Relaxed structures: WAlO4

In WAlO4, a fraction x of the Al atoms was replaced by In. Every composition used one cell of 12 atoms with 2 of these sites, and the atoms and the lattice relaxed.

WAlO4 (C2/m), relaxed in TM (VASP):
{"group": "C2/m", "cell": {"a": 9.142, "b": 5.742, "c": 4.574, "beta": 92.31}, "sites": [["Al", "4i", 0.2394, 0, 0.5112], ["O", "4i", 0.0985, 0, 0.7984], ["O", "4i", 0.1158, 0.5, 0.7758], ["O", "8j", 0.1508, 0.2537, 0.303], ["W", "4g", 0, 0.2722, 0]]}

W2AlInO8 (Cm), relaxed in TM (VASP):
{"group": "Cm", "cell": {"a": 9.299, "b": 5.985, "c": 4.744, "beta": 93.0}, "sites": [["Al", "2a", 0.2649, 0.5, 0.4818], ["In", "2a", 0.2283, 0, 0.5092], ["O", "2a", 0.0988, 0, 0.8507], ["O", "2a", 0.1104, 0.5, 0.7766], ["O", "2a", 0.3827, 0, 0.193], ["O", "2a", 0.4107, 0.5, 0.2081], ["O", "4b", 0.1469, 0.2859, 0.2935], ["O", "4b", 0.3569, 0.2713, 0.6994], ["W", "4b", 0.4984, 0.2249, 0.9974]]}

W2AlInO8 (Cm), relaxed in HISS (our DFT code):
{"group": "Cm", "cell": {"a": 9.267, "b": 5.893, "c": 4.693, "beta": 93.24}, "sites": [["Al", "2a", 0.2658, 0.5, 0.4806], ["In", "2a", 0.2294, 0, 0.5103], ["O", "2a", 0.0949, 0, 0.8438], ["O", "2a", 0.1074, 0.5, 0.7791], ["O", "2a", 0.3859, 0, 0.1952], ["O", "2a", 0.4121, 0.5, 0.206], ["O", "4b", 0.1474, 0.2826, 0.2913], ["O", "4b", 0.3562, 0.2683, 0.7028], ["W", "4b", 0.4987, 0.2246, 0.9984]]}

WInO4 (C2/m), relaxed in r2SCAN (our DFT code):
{"group": "C2/m", "cell": {"a": 9.711, "b": 6.071, "c": 4.864, "beta": 92.18}, "sites": [["In", "4i", 0.2307, 0.5, 0.5127], ["O", "4i", 0.0842, 0.5, 0.822], ["O", "4i", 0.1062, 0, 0.7945], ["O", "8j", 0.1404, 0.2393, 0.2798], ["W", "4g", 0, 0.2246, 0]]}
